Orthorhombic RuCo3Ni2 from first principles

The starting structure is that of Ni (Fm-3m), with 1/2 of the Ni replaced by Co and 1/6 of the Ni replaced by Ru in one ordered arrangement.

Method
The geometry is from PBEsol (VASP, 450 eV cutoff) under symmetry constraints. Single-point runs followed with r2SCAN (VASP) and all-electron LDA (FLEUR). Values from the machine-learned potential PET-OMat-S follow a separate relaxation.

Computing times, on virtual CPUs of a shared Intel Xeon server
Method | k-points | One run
PBEsol (VASP) | 14×10×5 | not given
LDA (FLEUR) | 14×10×5 | 12 min on 4 CPUs
r2SCAN (VASP) | 14×10×5 | not given
PET-OMat-S | n/a | under 1 s on 1 CPU
One run is the wall time to compute the 6-atom cell from scratch, at fixed geometry with those k-points, plus any analysis of its bands, orbitals and charges, which differs between methods.

The density of states is a broadened average over interpolated bands, and can be 20% or more from the value at the Fermi level itself. Bulk RuCo3Ni2 was computed with parallel spins. At its relaxed geometry under PBEsol, the lower of two antiparallel starts ends within 15 meV per magnetic atom, so the true order is left open.

Structure
The crystal is orthorhombic (Pmmm). Its primitive cell in POSCAR format:
RuCo3Ni2
1.0
2.4791 0 0
0 3.5505 0
0 0 7.4479
Co Ni Ru
3 2 1
Direct
0 0 0
0.5 0.5 0.1587
0.5 0.5 0.8413
0 0 0.3259
0 0 0.6741
0.5 0.5 0.5

Stability
At 0 K, PBEsol finds no imaginary vibration at the zone centre. In PBEsol it is unstable against its elements.

Properties
Property | PBEsol | PET-OMat-S | r2SCAN | LDA
Formation energy (eV/atom) | 0.093 | 0.083 | n/a | n/a
Spin moment per atom (μB) | 0.95 | n/a | 1.26 | 0.85
Volume per atom (Å³) | 10.93 | 11.39 | n/a | n/a
Bulk modulus (GPa) | 243 | 190 | n/a | n/a
Density of states at E_F (states/eV per atom) | 1.31 | n/a | 1.05 | 1.39
Shear modulus (GPa) | 108 | 95 | n/a | n/a

It has no band gap in PBEsol, and the states at the Fermi level are mainly Co d and Ni d.